Relaxed structures: In6P2As3Sb

In In6P2As3Sb, one P atom in 6 (site 1 of 2) was replaced by Ge or Se. All runs used one cell of 36 atoms, in which the atoms and the lattice relaxed.

Ge substituting for P (site 1 of 2) in In6P2As3Sb (C2), 1 in 6, relaxed in r2SCAN:
36
Lattice="-6.092 0 6.097 3.0735 -9.2252 6.1245 3.0735 9.2252 6.1245" pbc="T T T"
Sb 0.009 -3.047 3.058
As -3.027 0.039 3.072
P 0.009 3.028 3.058
In -1.452 1.531 4.572
In 1.469 4.474 4.619
In 1.569 -1.425 4.702
P 3.063 -9.14 6.11
As 3.05 -3.091 6.138
P 0.029 0.085 6.13
As -3.037 3.033 6.106
As 0.042 6.135 6.102
In -1.533 -1.435 7.527
In 1.523 7.8 7.537
In 1.623 -4.752 7.621
In -4.622 1.531 7.641
In -1.419 4.525 7.613
In 1.51 1.537 7.691
As -3.047 0.039 9.141
P 0.022 3.054 9.147
P -3.022 -6.171 9.19
Sb 0.038 -3.062 9.157
As 3.083 0.01 9.182
In -1.449 1.542 10.636
In -1.581 -4.7 10.724
In 4.655 1.537 10.674
In 1.478 4.499 10.717
In 1.591 -1.471 10.828
In -1.467 7.791 10.81
Ge 0.037 0.112 12.231
As -3.017 3.013 12.223
As 3.09 3.013 12.239
As 0.037 6.134 12.231
In -1.517 -1.471 13.634
In -1.404 4.499 13.744
In 1.522 1.542 13.825
Sb 0.036 -3.062 15.304

Ge substituting for P (site 1 of 2) in In6P2As3Sb (C2), 1 in 6, relaxed in PBEsol:
36
Lattice="-6.0712 0 6.0769 3.0638 -9.1805 6.1051 3.0638 9.1805 6.1051" pbc="T T T"
Sb 0.009 -3.03 3.048
P 0.009 3.011 3.048
As -3.016 0.035 3.061
In -1.444 1.522 4.558
In 1.461 4.448 4.6
In 1.562 -1.416 4.692
P 3.052 -9.092 6.09
As 3.039 -3.077 6.119
P 0.031 0.088 6.111
As -3.026 3.017 6.086
As 0.044 6.103 6.081
In -1.526 -1.424 7.496
In 1.521 7.764 7.508
In 1.622 -4.733 7.601
In -4.608 1.522 7.615
In -1.415 4.501 7.587
In 1.504 1.53 7.665
Sb 0.036 -3.045 9.126
As -3.037 0.035 9.111
P 0.023 3.04 9.119
P -3.011 -6.141 9.159
As 3.073 0.007 9.153
In -1.448 1.539 10.593
In 4.643 1.53 10.641
In -1.574 -4.68 10.691
In 1.471 4.477 10.681
In 1.588 -1.465 10.792
In -1.462 7.757 10.782
Ge 0.038 0.115 12.191
As -3.001 2.998 12.184
As 3.076 2.998 12.199
As 0.038 6.104 12.191
In -1.513 -1.465 13.591
In -1.395 4.477 13.702
In 1.524 1.539 13.79
Sb 0.039 -3.045 15.257

Se substituting for P (site 1 of 2) in In6P2As3Sb (C2), 1 in 6, relaxed in r2SCAN:
36
Lattice="-6.177 0 6.1703 3.0598 -9.1983 6.1417 3.0598 9.1983 6.1417" pbc="T T T"
Sb -0.01 -3.067 3.076
As -3.064 -0.006 3.103
P -0.01 3.02 3.076
In -1.497 1.541 4.586
In 1.448 4.491 4.623
In 1.523 -1.423 4.723
As 3.031 -3.099 6.125
P -0.024 0.083 6.149
As -3.098 2.994 6.161
As 3.054 3.015 6.167
As 0.01 6.099 6.168
In -1.59 -1.417 7.559
In 1.517 7.775 7.57
In 1.593 -4.708 7.67
In -4.699 1.541 7.735
In 1.442 1.536 7.7
In -1.486 4.493 7.658
Sb -0.055 -3.065 9.211
As -3.132 -0.006 9.219
As 3.05 0.061 9.217
P -0.025 3.027 9.213
Sb -3.081 6.133 9.252
In -1.639 1.629 10.638
In 4.658 1.536 10.735
In -1.65 -4.705 10.806
In 1.623 -1.519 10.789
In 1.409 4.51 10.773
In -1.546 7.781 10.904
P -3.112 -9.116 12.314
Se -0.038 0.085 12.302
As 3.047 3.015 12.267
As -0.038 6.111 12.302
In -1.699 -1.519 13.816
In -1.486 4.51 13.832
In 1.563 1.629 13.967
P -0.051 3.027 15.392

Se substituting for P (site 1 of 2) in In6P2As3Sb (C2), 1 in 6, relaxed in PBEsol:
36
Lattice="-6.147 0 6.1417 3.0466 -9.1555 6.1147 3.0466 9.1555 6.1147" pbc="T T T"
Sb -0.009 -3.05 3.062
As -3.048 -0.012 3.088
P -0.009 3.008 3.062
In -1.49 1.535 4.561
In 1.441 4.471 4.598
In 1.514 -1.415 4.707
As 3.016 -3.088 6.095
P -0.024 0.088 6.119
As -3.083 2.979 6.133
As 3.039 3.005 6.141
As 0.013 6.068 6.144
In -1.578 -1.408 7.52
In 1.515 7.74 7.531
In 1.588 -4.685 7.641
In -1.477 4.468 7.626
In -4.675 1.535 7.704
In 1.436 1.528 7.666
Sb -0.058 -3.049 9.169
As -3.117 -0.011 9.177
As 3.038 0.06 9.177
P -0.023 3.012 9.173
Sb -3.061 6.106 9.211
In -1.628 1.618 10.592
In 1.614 -1.513 10.745
In 4.639 1.528 10.687
In 1.403 4.488 10.722
In -1.642 -4.688 10.754
In -1.541 7.748 10.86
Se -0.036 0.087 12.247
As 3.036 3.005 12.212
As -0.036 6.083 12.247
P -3.094 -9.068 12.261
In -1.686 -1.513 13.749
In -1.475 4.488 13.773
In 1.556 1.618 13.903
P -0.049 3.012 15.322
